Tetragonal Y2VCrO6 from first principles

This crystal was built from Pr2VCrO6 (P4/mmm; itself made from PrCrO3 by substitution) by replacing Pr by Y.

The geometry is from PBE (VASP, 520 eV cutoff) under symmetry constraints. Values from the machine-learned potential SevenNet-0 follow a separate relaxation.

Computing times, on virtual CPUs of a shared server
Method | k-points | One run
PBE (VASP) | 9×9×5 | 2.4 min on 6 CPUs
TPSS (VASP) | 9×9×5 | 7.7 min on 4 CPUs
SevenNet-0 | n/a | under 1 s on 1 CPU
One run is the wall time to compute the 10-atom cell from scratch, at fixed geometry with those k-points, plus any analysis of its bands, orbitals and charges, which differs between methods.

A machine-learned potential finds that this structure, once disturbed, distorts and gains at least 327 meV per atom. The density of states is a broadened average over interpolated bands, and can be 20% or more from the value at the Fermi level itself. PBE often misses the gap of magnetic compounds like this one. The spins were started parallel, and another order may lie lower.

Tetragonal, P4/mmm (No. 123), with a = 3.810 Å, c = 7.730 Å
O 2h (1/2, 1/2, 0.252), 2f (0, 1/2, 0), 2e (0, 1/2, 1/2)
V 1c (1/2, 1/2, 0)
Cr 1d (1/2, 1/2, 1/2)
Y 2g (0, 0, 0.258)

At 0 K, SevenNet-0 finds it unstable, with imaginary vibration at the zone centre (down to 199i cm⁻¹).

Method | Formation energy (eV/atom) | Spin moment per atom (μB) | Volume per atom (Å³) | Density of states at E_F (states/eV per atom)
PBE | −2.605 | 0.45 | 11.22 | 0.34
SevenNet-0 | n/a | n/a | 11.69 | n/a

It has no band gap in PBE, and the states at the Fermi level are mainly V d.